Relaxed structures: Ti4In

In Ti4In, a fraction x of the Ti atoms was replaced by Hf. Every composition used one cell of 10 atoms with 8 of these sites, and the atoms and the lattice relaxed.

Ti4In (Immm), relaxed in SCAN+rVV10 (VASP):
{"group": "Immm", "cell": {"a": 3.065, "b": 3.93, "c": 14.767}, "sites": [["In", "2a", 0, 0, 0], ["Ti", "4i", 0, 0, 0.2072], ["Ti", "4i", 0, 0, 0.3966]]}

Ti4In (Immm), relaxed in HSE12 (our DFT code):
{"group": "Immm", "cell": {"a": 2.996, "b": 3.995, "c": 15.029}, "sites": [["In", "2a", 0, 0, 0], ["Ti", "4i", 0, 0, 0.209], ["Ti", "4i", 0, 0, 0.393]]}

Ti4In (Immm), relaxed in HSE06 (our DFT code):
{"group": "Immm", "cell": {"a": 3.004, "b": 4.006, "c": 14.987}, "sites": [["In", "2a", 0, 0, 0], ["Ti", "4i", 0, 0, 0.2086], ["Ti", "4i", 0, 0, 0.3933]]}

Hf3Ti5In2 (C2), relaxed in PBEsol (our DFT code):
{"group": "C2", "cell": {"a": 5.107, "b": 15.094, "c": 5.108, "beta": 104.58}, "sites": [["Hf", "2a", 0, 0.3944, 0], ["Hf", "2b", 0, 0.1028, 0.5], ["Hf", "2b", 0, 0.7088, 0.5], ["In", "2a", 0, 0.9996, 0], ["In", "2b", 0, 0.4987, 0.5], ["Ti", "2a", 0, 0.2051, 0], ["Ti", "2a", 0, 0.6043, 0], ["Ti", "2a", 0, 0.7928, 0], ["Ti", "2b", 0, 0.2958, 0.5], ["Ti", "2b", 0, 0.8977, 0.5]]}

Hf2Ti2In (Immm), relaxed in r2SCAN (our DFT code):
{"group": "Immm", "cell": {"a": 3.228, "b": 3.901, "c": 15.947}, "sites": [["Hf", "4i", 0, 0, 0.3937], ["In", "2a", 0, 0, 0], ["Ti", "4i", 0, 0, 0.2106]]}

Hf2Ti2In (Immm), relaxed in PBEsol (our DFT code):
{"group": "Immm", "cell": {"a": 3.243, "b": 3.807, "c": 15.797}, "sites": [["Hf", "4i", 0, 0, 0.3931], ["In", "2a", 0, 0, 0], ["Ti", "4i", 0, 0, 0.2108]]}

Hf2Ti2In (started in Immm), relaxed in SCAN+rVV10 (VASP):
{"group": "C2/m", "cell": {"a": 5.082, "b": 15.52, "c": 3.175, "beta": 128.59}, "sites": [["Hf", "4g", 0, 0.3949, 0], ["In", "2a", 0, 0, 0], ["Ti", "4g", 0, 0.2092, 0]]}

Hf2Ti2In (Immm), relaxed in HSE12 (our DFT code):
{"group": "Immm", "cell": {"a": 3.205, "b": 3.898, "c": 16.131}, "sites": [["Hf", "4i", 0, 0, 0.3928], ["In", "2a", 0, 0, 0], ["Ti", "4i", 0, 0, 0.212]]}

Hf2Ti2In (Immm), relaxed in HSE06 (our DFT code):
{"group": "Immm", "cell": {"a": 3.212, "b": 3.901, "c": 16.109}, "sites": [["Hf", "4i", 0, 0, 0.3928], ["In", "2a", 0, 0, 0], ["Ti", "4i", 0, 0, 0.2118]]}

Hf3TiIn (Imm2), relaxed in PBEsol (our DFT code):
{"group": "Imm2", "cell": {"a": 3.225, "b": 4.094, "c": 15.531}, "sites": [["Hf", "2a", 0, 0, 0.2073], ["Hf", "2a", 0, 0, 0.3969], ["Hf", "2a", 0, 0, 0.6023], ["In", "2a", 0, 0, 0.9987], ["Ti", "2a", 0, 0, 0.7948]]}

Hf4In (started in Immm), relaxed in SCAN+rVV10 (VASP):
{"group": "C2/m", "cell": {"a": 5.372, "b": 15.387, "c": 3.249, "beta": 127.19}, "sites": [["Hf", "4g", 0, 0.2052, 0], ["Hf", "4g", 0, 0.3999, 0], ["In", "2a", 0, 0, 0]]}
